Relaxed structures: MgCd3ZnS3Se2

The Mg and Cd atoms of MgCd3ZnS3Se2 were arranged in different patterns on the sites that they share. All patterns used one cell of 20 atoms with 8 of these sites, and the atoms and the lattice relaxed.

MgCd3ZnS3Se2 (Cm), Cm order with 37% unlike pairs, relaxed in HSE06:
{"group": "Cm", "cell": {"a": 13.752, "b": 4.129, "c": 10.153, "beta": 119.62}, "sites": [["Cd", "2a", 0.1011, 0.5, 0.4048], ["Cd", "2a", 0.2022, 0, 0.8138], ["Cd", "2a", 0.3987, 0, 0.5836], ["Mg", "2a", 0.0084, 0, 0.0042], ["S", "2a", 0.1041, 0.5, 0.6567], ["S", "2a", 0.2055, 0, 0.0681], ["S", "2a", 0.2959, 0.5, 0.4314], ["Se", "2a", 0.4064, 0, 0.8495], ["Se", "2a", 0.4858, 0.5, 0.2407], ["Zn", "2a", 0.2919, 0.5, 0.1971]]}

MgCd3ZnS3Se2 (started in Cm), Cm order with 37% unlike pairs, relaxed in PBEsol (doubtful: it relaxed to a cell whose proportions differ from the given one's by over 8%):
20
Lattice="-6.8157 2.0435 0.0062 -0.0006 8.1723 0.0001 -1.8507 -2.0431 -8.743" pbc="T T T"
Se -8.132 2.044 -7.4
Se -8.132 6.13 -7.4
Cd -5.524 2.043 -7.117
Cd -5.525 6.129 -7.117
S -4.968 0 -5.744
S -4.968 4.086 -5.744
Cd -2.54 0.001 -5.085
Cd -2.54 4.087 -5.085
S -1.89 2.044 -3.759
S -1.89 6.13 -3.759
Cd -6.186 4.086 -3.546
Cd -6.186 8.173 -3.546
Se -5.417 2.043 -2.111
Se -5.418 6.129 -2.111
Zn -3.003 2.043 -1.72
Zn -3.003 6.129 -1.72
S -2.482 4.086 -0.608
S -2.483 8.172 -0.608
Mg -0.099 4.086 -0.038
Mg -0.1 8.172 -0.037

MgCd3ZnS3Se2 (Cm), Cm order with 37% unlike pairs, relaxed in r2SCAN:
{"group": "Cm", "cell": {"a": 13.72, "b": 4.115, "c": 10.135, "beta": 119.61}, "sites": [["Cd", "2a", 0.101, 0.5, 0.4051], ["Cd", "2a", 0.2028, 0, 0.8154], ["Cd", "2a", 0.3985, 0, 0.5825], ["Mg", "2a", 0.0084, 0, 0.0042], ["S", "2a", 0.1044, 0.5, 0.6573], ["S", "2a", 0.2062, 0, 0.0698], ["S", "2a", 0.2953, 0.5, 0.4298], ["Se", "2a", 0.4067, 0, 0.849], ["Se", "2a", 0.4848, 0.5, 0.2401], ["Zn", "2a", 0.2918, 0.5, 0.1969]]}

MgCd3ZnS3Se2 (P1), P1 order with 47% unlike pairs, relaxed in PBEsol (doubtful: it relaxed to a cell whose proportions differ from the given one's by over 8%):
20
Lattice="-6.8198 2.0357 0.0022 0.0025 8.1511 0.0014 -1.8583 -2.0398 -8.7428" pbc="T T T"
Se -8.126 2.026 -7.266
Se -8.028 6.114 -7.319
Cd -5.513 2.021 -7.1
Mg -5.477 6.121 -7.085
S -4.906 -0.045 -5.77
S -4.956 4.11 -5.793
Cd -2.548 4.083 -5.068
Mg -2.576 -0.001 -5.041
S -1.928 2 -3.78
S -1.91 6.156 -3.772
Cd -6.224 4.074 -3.618
Cd -6.208 8.148 -3.608
Se -5.429 2.042 -2.183
Se -5.427 6.104 -2.182
Zn -3.02 2.03 -1.727
Zn -3.018 6.12 -1.727
S -2.53 4.074 -0.62
S -2.561 8.15 -0.57
Cd -0.078 4.072 -0.02
Cd -0.095 8.151 -0.031

MgCd3ZnS3Se2 (P1), P1 order with 47% unlike pairs, relaxed in r2SCAN:
20
Lattice="-6.8762 2.0507 0.0083 0.0018 8.2088 0.0004 -1.8654 -2.053 -8.7893" pbc="T T T"
Se -8.186 2.042 -7.288
Se -8.073 6.162 -7.346
Cd -5.551 2.033 -7.138
Mg -5.519 6.168 -7.116
S -4.929 -0.054 -5.8
S -4.991 4.151 -5.831
Mg -2.592 -0.005 -5.075
Cd -2.564 4.113 -5.089
S -1.95 1.998 -3.803
S -1.929 6.214 -3.791
Cd -6.277 4.103 -3.64
Cd -6.258 8.207 -3.626
Se -5.47 2.059 -2.191
Se -5.471 6.147 -2.19
Zn -3.048 2.039 -1.736
Zn -3.048 6.169 -1.735
S -2.547 4.104 -0.63
S -2.588 8.209 -0.557
Cd -0.074 4.104 -0.015
Cd -0.096 8.209 -0.031

MgCd3ZnS3Se2 (P1), P1 order with 45% unlike pairs, relaxed in HSE06:
20
Lattice="-6.8815 2.0591 -0.0023 0.0011 8.2402 -0.0018 -1.8794 -2.0584 -8.8208" pbc="T T T"
Se -8.112 2.068 -7.405
Se -8.185 6.175 -7.417
Mg -5.547 2.053 -7.131
Cd -5.564 6.19 -7.139
S -5.041 0.053 -5.777
S -5.006 4.071 -5.837
Cd -2.58 -0.003 -5.118
Cd -2.577 4.126 -5.103
S -1.916 2.062 -3.777
S -1.857 6.181 -3.775
Mg -6.27 8.243 -3.651
Cd -6.251 4.111 -3.618
Se -5.493 1.999 -2.251
Se -5.485 6.234 -2.265
Zn -3.073 2.064 -1.732
Zn -3.057 6.177 -1.737
S -2.556 8.246 -0.601
S -2.604 4.115 -0.549
Cd -0.072 0.014 -0.056
Cd -0.093 4.107 -0.076

MgCd3ZnS3Se2 (P1), P1 order with 45% unlike pairs, relaxed in PBEsol (doubtful: it relaxed to a cell whose proportions differ from the given one's by over 8%):
20
Lattice="-6.8187 2.0369 -0.0021 0.0013 8.1517 -0.0029 -1.8619 -2.0351 -8.7486" pbc="T T T"
Se -8.047 2.047 -7.337
Se -8.112 6.11 -7.349
Mg -5.49 2.034 -7.087
Cd -5.509 6.123 -7.094
S -4.96 4.038 -5.785
S -4.988 0.044 -5.74
Cd -2.56 -0.003 -5.069
Cd -2.557 4.083 -5.054
S -1.896 2.039 -3.74
S -1.856 6.117 -3.736
Cd -6.193 4.067 -3.586
Mg -6.216 8.151 -3.626
Se -5.43 1.981 -2.222
Se -5.426 6.163 -2.232
Zn -3.037 2.043 -1.719
Zn -3.027 6.111 -1.721
S -2.576 4.073 -0.571
S -2.536 8.156 -0.61
Cd -0.078 0.014 -0.056
Cd -0.098 4.063 -0.075

MgCd3ZnS3Se2 (P1), P1 order with 45% unlike pairs, relaxed in r2SCAN:
20
Lattice="-6.8689 2.0524 -0.0032 0.001 8.2129 -0.0016 -1.8773 -2.0517 -8.8038" pbc="T T T"
Se -8.101 2.062 -7.386
Se -8.177 6.154 -7.399
Mg -5.541 2.045 -7.126
Cd -5.556 6.171 -7.137
S -5.035 0.054 -5.769
S -4.998 4.056 -5.833
Cd -2.579 -0.005 -5.099
Cd -2.577 4.115 -5.083
S -1.913 2.055 -3.756
S -1.85 6.161 -3.752
Cd -6.239 4.097 -3.615
Mg -6.253 8.215 -3.642
Se -5.461 6.214 -2.26
Se -5.471 1.992 -2.244
Zn -3.067 2.059 -1.728
Zn -3.048 6.155 -1.732
S -2.606 4.101 -0.56
S -2.556 8.218 -0.614
Cd -0.077 0.016 -0.059
Cd -0.097 4.092 -0.084

MgCd3ZnS3Se2 (Cm), Cm order with 42% unlike pairs, relaxed in HSE06:
{"group": "Cm", "cell": {"a": 13.763, "b": 4.122, "c": 10.154, "beta": 119.79}, "sites": [["Cd", "2a", 0.006, 0, 0.0005], ["Cd", "2a", 0.107, 0.5, 0.4125], ["Cd", "2a", 0.1977, 0, 0.8111], ["Mg", "2a", 0.3973, 0, 0.5776], ["S", "2a", 0.0962, 0.5, 0.6555], ["S", "2a", 0.2118, 0, 0.0717], ["S", "2a", 0.302, 0.5, 0.4394], ["Se", "2a", 0.3965, 0, 0.8305], ["Se", "2a", 0.4901, 0.5, 0.249], ["Zn", "2a", 0.2954, 0.5, 0.2023]]}

MgCd3ZnS3Se2 (started in Cm), Cm order with 42% unlike pairs, relaxed in PBEsol (doubtful: it relaxed to a cell whose proportions differ from the given one's by over 8%):
20
Lattice="-6.8157 2.0412 0.0109 -0.0006 8.1629 0 -1.8447 -2.0406 -8.7347" pbc="T T T"
Se -8.097 2.042 -7.251
Se -8.097 6.123 -7.251
Cd -5.484 2.041 -7.09
Cd -5.484 6.122 -7.09
S -4.881 0 -5.731
S -4.882 4.082 -5.731
Mg -2.547 0 -5.031
Mg -2.547 4.082 -5.031
S -1.924 2.041 -3.81
S -1.924 6.123 -3.81
Cd -6.218 4.082 -3.596
Cd -6.219 8.163 -3.596
Se -5.43 2.041 -2.166
Se -5.43 6.122 -2.166
Zn -3.014 2.041 -1.751
Zn -3.015 6.122 -1.751
S -2.535 4.081 -0.629
S -2.536 8.163 -0.629
Cd -0.086 4.082 -0.015
Cd -0.086 8.163 -0.015

MgCd3ZnS3Se2 (Cm), Cm order with 42% unlike pairs, relaxed in r2SCAN:
{"group": "Cm", "cell": {"a": 13.742, "b": 4.107, "c": 10.138, "beta": 119.84}, "sites": [["Cd", "2a", 0.0064, 0, 0.0009], ["Cd", "2a", 0.1072, 0.5, 0.4128], ["Cd", "2a", 0.1983, 0, 0.8125], ["Mg", "2a", 0.397, 0, 0.5768], ["S", "2a", 0.0962, 0.5, 0.6558], ["S", "2a", 0.2126, 0, 0.0732], ["S", "2a", 0.3017, 0.5, 0.4378], ["Se", "2a", 0.3964, 0, 0.8296], ["Se", "2a", 0.4891, 0.5, 0.2485], ["Zn", "2a", 0.2952, 0.5, 0.2021]]}
